Trigonal Ga5NP4 from first principles

The starting structure is that of GaP (F-43m), with 1/5 of the P replaced by N in one ordered arrangement.

Method
PBE: plane-wave DFT (VASP), gave the structure
MACE-MPA-0: machine-learned potential, relaxed for itself

Computing times, on virtual CPUs of a shared server
Method | k-points | One run
PBE (VASP) | 8×8×8 | 2.8 min on 4 CPUs
LAK (VASP) | 8×8×8 | 20 min on 6 CPUs
MACE-MPA-0 | n/a | under 1 s on 1 CPU
One run is the wall time to compute the 10-atom cell from scratch, at fixed geometry with those k-points, plus any analysis of its bands, orbitals and charges, which differs between methods.

The formation energy's elemental references include orthorhombic P.

Structure
Trigonal, R3m (No. 160, hexagonal axes), with a = 3.779 Å, c = 46.169 Å
N 3a (0, 0, 0.8493)
P 3a (0, 0, 0.0514), 3a (0, 0, 0.4544), 3a (0, 0, 0.2456), 3a (0, 0, 0.6484)
Ga 3a (0, 0, 0.0001), 3a (0, 0, 0.4032), 3a (0, 0, 0.8065), 3a (0, 0, 0.1941), 3a (0, 0, 0.5970)

Properties
Property | PBE | MACE-MPA-0
Formation energy (eV/atom) | −0.287 | −0.321
Volume per atom (Å³) | 19.03 | 19.01
Bulk modulus (GPa) | n/a | 82

It has no band gap in PBE. The tight-binding model GFN1-xTB disagrees on the volume per atom, giving 20.74 Å³.

Stability
At 0 K, MACE-MPA-0 finds no imaginary vibration in a supercell of 40 atoms.